Relaxed structures: SrIrIn4

In SrIrIn4, one In atom in 16 (next to 2 Ir) was replaced by Zn or Pb. All runs used one cell of 24 atoms, in which the atoms and the lattice relaxed.

Zn substituting for In (next to 2 Ir) in SrIrIn4 (Pmma), 1 in 16, relaxed in r2SCAN (VASP):
{"group": "C2/m", "cell": {"a": 15.393, "b": 8.647, "c": 8.631, "beta": 90.4}, "sites": [["In", "2b", 0, 0.5, 0], ["In", "2c", 0, 0, 0.5], ["In", "2d", 0, 0.5, 0.5], ["In", "8j", 0.0297, 0.2457, 0.7576], ["In", "8j", 0.1522, 0.2464, 0.0639], ["In", "8j", 0.1538, 0.2489, 0.4331], ["Ir", "4i", 0.0913, 0, 0.2435], ["Ir", "4i", 0.0951, 0.5, 0.2507], ["Sr", "4i", 0.1972, 0.5, 0.7513], ["Sr", "4i", 0.1977, 0, 0.7523], ["Zn", "2a", 0, 0, 0]]}

Zn substituting for In (next to 2 Ir) in SrIrIn4 (Pmma), 1 in 16, relaxed in PBEsol (VASP):
{"group": "C2/m", "cell": {"a": 15.243, "b": 8.542, "c": 8.579, "beta": 90.37}, "sites": [["In", "2b", 0, 0.5, 0], ["In", "2c", 0, 0, 0.5], ["In", "2d", 0, 0.5, 0.5], ["In", "8j", 0.0299, 0.2458, 0.7576], ["In", "8j", 0.1533, 0.2464, 0.0626], ["In", "8j", 0.1547, 0.2487, 0.4343], ["Ir", "4i", 0.0923, 0, 0.2437], ["Ir", "4i", 0.096, 0.5, 0.2505], ["Sr", "4i", 0.1968, 0.5, 0.7513], ["Sr", "4i", 0.1973, 0, 0.7521], ["Zn", "2a", 0, 0, 0]]}

Pb substituting for In (next to 2 Ir) in SrIrIn4 (Pmma), 1 in 16, relaxed in r2SCAN (VASP):
{"group": "C2/m", "cell": {"a": 15.43, "b": 8.765, "c": 8.698, "beta": 90.16}, "sites": [["In", "2b", 0, 0.5, 0], ["In", "2c", 0, 0, 0.5], ["In", "2d", 0, 0.5, 0.5], ["In", "8j", 0.03, 0.2526, 0.2538], ["In", "8j", 0.1541, 0.2504, 0.5676], ["In", "8j", 0.1554, 0.2534, 0.9322], ["Ir", "4i", 0.0946, 0.5, 0.75], ["Ir", "4i", 0.0963, 0, 0.7484], ["Pb", "2a", 0, 0, 0], ["Sr", "4i", 0.1972, 0, 0.2516], ["Sr", "4i", 0.198, 0.5, 0.2516]]}

Pb substituting for In (next to 2 Ir) in SrIrIn4 (Pmma), 1 in 16, relaxed in PBEsol (VASP):
{"group": "C2/m", "cell": {"a": 15.266, "b": 8.677, "c": 8.639, "beta": 90.16}, "sites": [["In", "2b", 0, 0.5, 0], ["In", "2c", 0, 0, 0.5], ["In", "2d", 0, 0.5, 0.5], ["In", "8j", 0.0297, 0.2524, 0.2538], ["In", "8j", 0.1553, 0.2504, 0.5666], ["In", "8j", 0.1564, 0.2532, 0.9329], ["Ir", "4i", 0.0957, 0.5, 0.7499], ["Ir", "4i", 0.0975, 0, 0.7482], ["Pb", "2a", 0, 0, 0], ["Sr", "4i", 0.1965, 0, 0.2514], ["Sr", "4i", 0.1972, 0.5, 0.2516]]}
